Relaxed structures: CoSi2

The amount of Ge in CoSi2 was varied, by putting it in place of one Si atom in cells of 24, 12 and 6 atoms. In each cell the atoms and the lattice relaxed.

Ge substituting for Si in CoSi2 (Fm-3m), 6.25% Ge, relaxed in PBEsol (Quantum ESPRESSO):
{"group": "F-43m", "cell": {"a": 10.657}, "sites": [["Co", "16e", 0.1252, 0.1252, 0.6252], ["Co", "16e", 0.1265, 0.1265, 0.1265], ["Ge", "4a", 0, 0, 0], ["Si", "4b", 0, 0, 0.5], ["Si", "4c", 0.25, 0.25, 0.25], ["Si", "4d", 0.25, 0.25, 0.75], ["Si", "24f", 0, 0, 0.2522], ["Si", "24g", 0.0001, 0.25, 0.75]]}

Ge substituting for Si in CoSi2 (Fm-3m), 12.5% Ge, relaxed in PBEsol (Quantum ESPRESSO):
{"group": "P-43m", "cell": {"a": 5.341}, "sites": [["Co", "4e", 0.2467, 0.2467, 0.7533], ["Ge", "1b", 0.5, 0.5, 0.5], ["Si", "1a", 0, 0, 0], ["Si", "3c", 0, 0.5, 0.5], ["Si", "3d", 0, 0, 0.5]]}

Ge substituting for Si in CoSi2 (Fm-3m), 25% Ge, relaxed in PBEsol (Quantum ESPRESSO):
6
Lattice="0 2.6818 -2.6818 0 2.6818 2.6818 5.3931 0 0" pbc="T T T"
Si 1.348 1.341 -1.341
Si 4.045 1.341 -1.341
Co 5.354 0 0
Co 2.736 2.682 0
Ge 1.348 1.341 1.341
Si 4.045 1.341 1.341
